Relaxed structures: ScSi2NbO8

One point defect at a time was put into ScSi2NbO8: Nb-on-Si antisite (site 1 of 2); Si vacancy (site 2 of 2); Nb-on-Si antisite (site 2 of 2). The perfect cell has 36 atoms. Its lattice was held, and the atoms relaxed.

A neutral Nb-on-Si antisite (site 1 of 2) in ScSi2NbO8 (I-4m2), 36-atom cell, spin-polarized, relaxed in PBEsol (VASP):
36
Lattice="6.4905 0 0 0 -6.4905 0 -3.2452 -3.2452 -8.8763" pbc="T T T"
O -1.191 -3.264 -8.513
O 1.192 -3.229 -8.514
O -1.245 -6.475 -7.855
O 1.246 -6.508 -7.856
Nb 3.246 -6.492 -7.508
Si 0.001 -3.247 -7.394
O 3.292 -8.4 -7.127
O 3.201 -4.584 -7.128
O -0.024 -8.555 -6.273
O 0.027 -4.428 -6.272
Sc 0.001 -6.492 -5.925
Nb 3.244 -3.247 -5.925
O 2.064 -6.517 -5.578
O 4.427 -6.466 -5.578
O 4.583 -3.289 -4.724
O 1.908 -3.2 -4.722
Si 3.246 -6.491 -4.457
Nb 0 -3.247 -4.342
O -0.016 -7.737 -3.995
O 0.016 -5.246 -3.995
O 3.263 -7.682 -3.336
O 3.228 -5.3 -3.337
Si 0 -6.492 -2.97
Sc 3.246 -3.246 -2.864
O 5.298 -3.251 -2.561
O 1.193 -3.243 -2.561
O 1.252 -6.503 -1.92
O 5.239 -6.48 -1.92
Nb 3.246 -6.491 -1.487
Si 0 -3.247 -1.487
O 3.234 -4.498 -1.054
O 3.257 -1.995 -1.054
O 0.005 -4.44 -0.412
O -0.003 -2.054 -0.413
Sc 0.001 -6.492 -0.11
Si 3.246 -3.246 -0.004

A neutral Si vacancy (site 2 of 2) in ScSi2NbO8 (I-4m2), 36-atom cell, relaxed in PBEsol (VASP):
{"group": "C2", "cell": {"a": 9.179, "b": 9.179, "c": 9.993, "beta": 117.34}, "sites": [["Nb", "2a", 0, 0.5827, 0], ["Nb", "4c", 0.1713, 0.086, 0.3451], ["O", "4c", 0.0073, 0.6734, 0.2028], ["O", "4c", 0.0077, 0.243, 0.7065], ["O", "4c", 0.0209, 0.0426, 0.1324], ["O", "4c", 0.0244, 0.9311, 0.3689], ["O", "4c", 0.1322, 0.4254, 0.9543], ["O", "4c", 0.1337, 0.1512, 0.1374], ["O", "4c", 0.1394, 0.4918, 0.4559], ["O", "4c", 0.1557, 0.7438, 0.6156], ["O", "4c", 0.1801, 0.1733, 0.5483], ["O", "4c", 0.1808, 0.736, 0.0488], ["O", "4c", 0.1892, 0.4899, 0.2015], ["O", "4c", 0.1981, 0.4309, 0.7088], ["Sc", "2b", 0, 0.3352, 0.5], ["Sc", "4c", 0.1934, 0.81, 0.8376], ["Si", "2b", 0, 0.8423, 0.5], ["Si", "4c", 0.1641, 0.5831, 0.3288], ["Si", "4c", 0.1652, 0.3342, 0.8285]]}

A neutral Nb-on-Si antisite (site 2 of 2) in ScSi2NbO8 (I-4m2), 36-atom cell, spin-polarized, relaxed in PBEsol (VASP):
{"group": "I-4m2", "cell": {"a": 6.49, "c": 17.753}, "sites": [["Nb", "2a", 0, 0, 0], ["Nb", "2b", 0, 0, 0.5], ["Nb", "4e", 0, 0, 0.3276], ["O", "8i", 0, 0.1825, 0.8968], ["O", "8i", 0, 0.1826, 0.2283], ["O", "8i", 0, 0.1941, 0.5725], ["O", "8i", 0, 0.3069, 0.3574], ["O", "8i", 0, 0.3074, 0.6934], ["O", "8i", 0, 0.3095, 0.024], ["Sc", "2c", 0, 0.5, 0.25], ["Sc", "4f", 0, 0.5, 0.589], ["Si", "2d", 0, 0.5, 0.75], ["Si", "4e", 0, 0, 0.1654], ["Si", "4f", 0, 0.5, 0.0839]]}
